Relaxed structures: AlB2N3

Superlattices of AlB2N3 and GaB2N3 were built with (10-10) interfaces. Each has n planes of Al and then n of Ga, and n was varied. Indices refer to the conventional cell of the ordered crystal (P3m1). On the cubic axes of the simpler crystal in which B and Al aren't told apart, (10-10) is of the type {211}. Each stands free: its atoms and lattice relaxed, so the two kinds of layer share one in-plane lattice. The two pure crystals are given unstrained, in the same structure.

AlGaB4N6 (Pm), 1 + 1 superlattice, relaxed in PBEsol (VASP):
{"group": "Pm", "cell": {"a": 4.764, "b": 2.756, "c": 6.837, "beta": 90.08}, "sites": [["Al", "1b", 0.1667, 0.5, 0.3347], ["B", "1a", 0.0008, 0, 0.9792], ["B", "1a", 0.3324, 0, 0.6754], ["B", "1b", 0.4994, 0.5, 0.9775], ["B", "1b", 0.8334, 0.5, 0.6771], ["Ga", "1a", 0.6666, 0, 0.3305], ["N", "1a", 0.0008, 0, 0.7546], ["N", "1a", 0.3268, 0, 0.4537], ["N", "1a", 0.6672, 0, 0.0501], ["N", "1b", 0.167, 0.5, 0.0569], ["N", "1b", 0.4991, 0.5, 0.753], ["N", "1b", 0.8398, 0.5, 0.4573]]}

AlGaB4N6 (Pm), 2 + 2 superlattice, relaxed in r2SCAN (VASP):
{"group": "Pm", "cell": {"a": 6.829, "b": 2.765, "c": 9.57, "beta": 90.02}, "sites": [["Al", "1a", 0.6644, 0, 0.6676], ["Al", "1b", 0.6631, 0.5, 0.9155], ["B", "1a", 0.0201, 0, 0.9994], ["B", "1a", 0.0235, 0, 0.5006], ["B", "1a", 0.3244, 0, 0.3332], ["B", "1a", 0.3253, 0, 0.8336], ["B", "1b", 0.0193, 0.5, 0.7501], ["B", "1b", 0.024, 0.5, 0.2501], ["B", "1b", 0.3233, 0.5, 0.0824], ["B", "1b", 0.3255, 0.5, 0.5846], ["Ga", "1a", 0.6687, 0, 0.165], ["Ga", "1b", 0.6702, 0.5, 0.4182], ["N", "1a", 0.2446, 0, 0.999], ["N", "1a", 0.2475, 0, 0.501], ["N", "1a", 0.543, 0, 0.333], ["N", "1a", 0.5495, 0, 0.8333], ["N", "1a", 0.9415, 0, 0.6661], ["N", "1a", 0.9492, 0, 0.1671], ["N", "1b", 0.2452, 0.5, 0.7504], ["N", "1b", 0.247, 0.5, 0.2497], ["N", "1b", 0.5428, 0.5, 0.0781], ["N", "1b", 0.5476, 0.5, 0.5884], ["N", "1b", 0.9402, 0.5, 0.9171], ["N", "1b", 0.9503, 0.5, 0.4163]]}

AlGaB4N6 (Pm), 2 + 2 superlattice, relaxed in PBEsol (VASP):
{"group": "Pm", "cell": {"a": 6.834, "b": 2.756, "c": 9.538, "beta": 90.05}, "sites": [["Al", "1a", 0.6653, 0, 0.6675], ["Al", "1b", 0.6642, 0.5, 0.9158], ["B", "1a", 0.0202, 0, 0.9994], ["B", "1a", 0.0231, 0, 0.5004], ["B", "1a", 0.3235, 0, 0.3333], ["B", "1a", 0.3246, 0, 0.8335], ["B", "1b", 0.0196, 0.5, 0.75], ["B", "1b", 0.0234, 0.5, 0.25], ["B", "1b", 0.3226, 0.5, 0.0826], ["B", "1b", 0.3245, 0.5, 0.5844], ["Ga", "1a", 0.6692, 0, 0.1652], ["Ga", "1b", 0.6705, 0.5, 0.4183], ["N", "1a", 0.245, 0, 0.9992], ["N", "1a", 0.2474, 0, 0.5008], ["N", "1a", 0.5425, 0, 0.3332], ["N", "1a", 0.548, 0, 0.8334], ["N", "1a", 0.9433, 0, 0.6661], ["N", "1a", 0.9495, 0, 0.1669], ["N", "1b", 0.2455, 0.5, 0.7503], ["N", "1b", 0.247, 0.5, 0.2498], ["N", "1b", 0.5422, 0.5, 0.0789], ["N", "1b", 0.5461, 0.5, 0.588], ["N", "1b", 0.9422, 0.5, 0.9169], ["N", "1b", 0.9506, 0.5, 0.4163]]}

GaB2N3 (P3m1), relaxed in r2SCAN (VASP):
{"group": "P3m1", "cell": {"a": 2.777, "c": 6.889}, "sites": [["B", "1b", "1/3", "2/3", 0.9765], ["B", "1c", "2/3", "1/3", 0.6765], ["Ga", "1a", 0, 0, 0.3317], ["N", "1a", 0, 0, 0.0517], ["N", "1b", "1/3", "2/3", 0.7546], ["N", "1c", "2/3", "1/3", 0.4591]]}

GaB2N3 (P3m1), relaxed in PBEsol (VASP):
{"group": "P3m1", "cell": {"a": 2.766, "c": 6.883}, "sites": [["B", "1b", "1/3", "2/3", 0.9769], ["B", "1c", "2/3", "1/3", 0.6772], ["Ga", "1a", 0, 0, 0.3311], ["N", "1a", 0, 0, 0.051], ["N", "1b", "1/3", "2/3", 0.7544], ["N", "1c", "2/3", "1/3", 0.4593]]}
